Relaxed structures: Zr2PdNi3Al2

In Zr2PdNi3Al2, every Zr atom was replaced by Sc, Ti or Ta. Each began in the structure of Zr2PdNi3Al2, and the atoms and the lattice relaxed within its symmetry.

Zr2PdNi3Al2 (P3m1), relaxed in PBEsol (VASP):
{"group": "P3m1", "cell": {"a": 4.116, "c": 8.132}, "sites": [["Al", "1c", "2/3", "1/3", 0.2419], ["Al", "1c", "2/3", "1/3", 0.723], ["Ni", "1a", 0, 0, 0.3232], ["Ni", "1a", 0, 0, 0.6492], ["Ni", "1b", "1/3", "2/3", 0.16], ["Pd", "1b", "1/3", "2/3", 0.8263], ["Zr", "1a", 0, 0, 0.9999], ["Zr", "1b", "1/3", "2/3", 0.4809]]}

Sc2PdNi3Al2 (P3m1), relaxed in PBEsol (VASP):
{"group": "P3m1", "cell": {"a": 4.1, "c": 8.134}, "sites": [["Al", "1c", "2/3", "1/3", 0.2415], ["Al", "1c", "2/3", "1/3", 0.7229], ["Ni", "1a", 0, 0, 0.3212], ["Ni", "1a", 0, 0, 0.648], ["Ni", "1b", "1/3", "2/3", 0.1641], ["Pd", "1b", "1/3", "2/3", 0.8267], ["Sc", "1a", 0, 0, 0.9985], ["Sc", "1b", "1/3", "2/3", 0.4814]]}

Ti2PdNi3Al2 (P3m1), relaxed in PBEsol (VASP):
{"group": "P3m1", "cell": {"a": 4.034, "c": 7.709}, "sites": [["Al", "1c", "2/3", "1/3", 0.2431], ["Al", "1c", "2/3", "1/3", 0.7169], ["Ni", "1a", 0, 0, 0.3255], ["Ni", "1a", 0, 0, 0.6458], ["Ni", "1b", "1/3", "2/3", 0.1615], ["Pd", "1b", "1/3", "2/3", 0.8303], ["Ti", "1a", 0, 0, 0.0006], ["Ti", "1b", "1/3", "2/3", 0.4807]]}

Ta2PdNi3Al2 (P3m1), relaxed in PBEsol (VASP):
{"group": "P3m1", "cell": {"a": 4.056, "c": 7.783}, "sites": [["Al", "1c", "2/3", "1/3", 0.2461], ["Al", "1c", "2/3", "1/3", 0.7144], ["Ni", "1a", 0, 0, 0.3256], ["Ni", "1a", 0, 0, 0.648], ["Ni", "1b", "1/3", "2/3", 0.1591], ["Pd", "1b", "1/3", "2/3", 0.8293], ["Ta", "1a", 0, 0, 0.9996], ["Ta", "1b", "1/3", "2/3", 0.4824]]}

Ta2PdNi3Al2 (P3m1), held on the lattice of Zr2PdNi3Al2, relaxed in r2SCAN (VASP):
{"group": "P3m1", "cell": {"a": 4.121, "c": 8.242}, "sites": [["Al", "1c", "2/3", "1/3", 0.2493], ["Al", "1c", "2/3", "1/3", 0.711], ["Ni", "1a", 0, 0, 0.3244], ["Ni", "1a", 0, 0, 0.6422], ["Ni", "1b", "1/3", "2/3", 0.1582], ["Pd", "1b", "1/3", "2/3", 0.8312], ["Ta", "1a", 0, 0, 0.0048], ["Ta", "1b", "1/3", "2/3", 0.4834]]}

Ta2PdNi3Al2 (P3m1), held on the lattice of Zr2PdNi3Al2, relaxed in PBEsol (VASP):
{"group": "P3m1", "cell": {"a": 4.116, "c": 8.132}, "sites": [["Al", "1c", "2/3", "1/3", 0.2474], ["Al", "1c", "2/3", "1/3", 0.7137], ["Ni", "1a", 0, 0, 0.3249], ["Ni", "1a", 0, 0, 0.6442], ["Ni", "1b", "1/3", "2/3", 0.1583], ["Pd", "1b", "1/3", "2/3", 0.8303], ["Ta", "1a", 0, 0, 0.0026], ["Ta", "1b", "1/3", "2/3", 0.483]]}
